Relaxed structures: Al2NP

In Al2NP, a fraction x of the Al atoms was replaced by In. Every composition used one cell of 16 atoms with 8 of these sites, and the atoms and the lattice relaxed.

AlIn3N2P2 (R3m), relaxed in LDA:
{"group": "R3m", "cell": {"a": 7.368, "c": 18.559}, "sites": [["Al", "3a", 0, 0, 0.0068], ["Al", "3a", 0, 0, 0.538], ["In", "9b", 0.0017, 0.5009, 0.533], ["In", "9b", 0.1671, 0.3342, 0.3437], ["N", "3a", 0, 0, 0.6385], ["N", "9b", 0.0286, 0.5143, 0.6485], ["P", "3a", 0, 0, 0.1365], ["P", "9b", 0.0212, 0.5106, 0.1447]]}

In2NP (R3m), relaxed in LDA:
{"group": "R3m", "cell": {"a": 3.78, "c": 18.994}, "sites": [["In", "3a", 0, 0, 0.0491], ["In", "3a", 0, 0, 0.5723], ["N", "3a", 0, 0, 0.9363], ["P", "3a", 0, 0, 0.4397]]}
